Crystal record: BePbHgSe3 (Cm)

BePbHgSe3 was derived from BeCdHgTe3 (Cm; itself made from CdTe by substitution) by replacing Te by Se, then replacing Cd by Pb.

Method
HSE06: hybrid DFT (VASP), gave the structure
r2SCAN: meta-GGA DFT (VASP), relaxed for itself
MACE-MPA-0: machine-learned potential, relaxed for itself
GLLB-SC: DFT with a model potential (GPAW), at the HSE06 geometry

Computing times, on virtual CPUs of a shared Intel Xeon server
Method | k-points | One run
HSE06 (VASP) | 4×4×3 | not given
r2SCAN (VASP) | 6×6×5 | not given
GLLB-SC (GPAW) | 6×6×5 | 2.6 min on 2 CPUs
TM (VASP) | 6×6×5 | not given
B3LYP (VASP) | 4×4×3 | not given
MACE-MPA-0 | n/a | under 1 s on 1 CPU
One run is the wall time to compute the 6-atom cell from scratch, at fixed geometry with those k-points, plus any analysis of its bands, orbitals and charges, which differs between methods. Semilocal runs correct the energies, forces and stresses of HSE06 (VASP) for a coarse k-mesh, and a single run's time leaves them out.

A machine-learned potential finds that this structure, once disturbed, distorts and gains at least 15 meV per atom. Spin-orbit coupling is left out of the properties listed below, though the crystal holds Hg and Pb. The HSE06 k-mesh is coarse, which can put its gap about 0.05 eV off.

Structure
The crystal is monoclinic (Cm). Its primitive cell in POSCAR format:
BePbHgSe3
1.0
6.8582 -2.0193 0.0748
6.8582 2.0193 0.0748
-2.4287 0 5.8434
Be Pb Se Hg
1 1 3 1
Direct
0.3265 0.3265 0.3127
0.9873 0.9873 0.9926
0.4915 0.4915 0.3143
0.8168 0.8168 0.4799
0.195 0.195 0.9684
0.6828 0.6828 0.682

Be has 4 Se at 2.25 to 2.31 Å; Hg has 4 Se at 2.60 to 2.78 Å; Pb has 4 Se at 2.85 to 3.21 Å.

Properties
Property | Method and value
Band gap (eV) | HSE06 gives 1.74, r2SCAN gives 1.33, GLLB-SC gives 2.02
Formation energy (eV/atom) | HSE06 gives −0.467, r2SCAN gives −0.469, MACE-MPA-0 gives −0.384
Volume per atom (Å³) | HSE06 gives 27.10, r2SCAN gives 27.11, MACE-MPA-0 gives 27.95
Harmonic-mean electron mass (m_e) | r2SCAN gives 0.352
Harmonic-mean hole mass (m_e) | r2SCAN gives 0.72

In HSE06 the gap is indirect.

Stability
At 0 K, MACE-MPA-0 finds almost no stiffness against one strain.